Relaxed structures: IrAuAg2

One point defect at a time was put into IrAuAg2: Ir vacancy; Ir-on-Au antisite. The perfect cell has 32 atoms. Its lattice was held, and the atoms relaxed.

A neutral Ir vacancy in IrAuAg2 (Pmm2), 32-atom cell, relaxed in PBE (VASP):
{"group": "Imm2", "cell": {"a": 9.613, "b": 11.334, "c": 9.89}, "sites": [["Ag", "4c", 0.2476, 0.5, 0.7378], ["Ag", "4c", 0.2499, 0.5, 0.2402], ["Ag", "4d", 0, 0.124, 0.1753], ["Ag", "4d", 0, 0.1249, 0.6827], ["Ag", "4d", 0, 0.3744, 0.1833], ["Ag", "4d", 0, 0.3754, 0.6675], ["Ag", "8e", 0.2493, 0.2501, 0.2403], ["Au", "8e", 0.243, 0.3755, 0.4851], ["Au", "8e", 0.2459, 0.375, 0.9842], ["Ir", "2a", 0, 0, 0.4361], ["Ir", "2a", 0, 0, 0.9321], ["Ir", "2b", 0, 0.5, 0.931], ["Ir", "4d", 0, 0.2362, 0.4298], ["Ir", "4d", 0, 0.2501, 0.929]]}

A neutral Ir-on-Au antisite in IrAuAg2 (Pmm2), 32-atom cell, relaxed in PBE (VASP):
{"group": "Imm2", "cell": {"a": 9.613, "b": 11.334, "c": 9.89}, "sites": [["Ag", "4c", 0.2488, 0, 0.4359], ["Ag", "4c", 0.2489, 0.5, 0.4337], ["Ag", "4d", 0, 0.1239, 0.9825], ["Ag", "4d", 0, 0.1244, 0.4825], ["Ag", "4d", 0, 0.3744, 0.4811], ["Ag", "4d", 0, 0.3752, 0.9826], ["Ag", "8e", 0.2491, 0.2501, 0.9359], ["Au", "2a", 0, 0, 0.7275], ["Au", "2b", 0, 0.5, 0.2265], ["Au", "2b", 0, 0.5, 0.7248], ["Au", "4d", 0, 0.2467, 0.2281], ["Au", "4d", 0, 0.2511, 0.7276], ["Ir", "2a", 0, 0, 0.2305], ["Ir", "8e", 0.2417, 0.122, 0.1878], ["Ir", "8e", 0.2489, 0.3741, 0.1886]]}
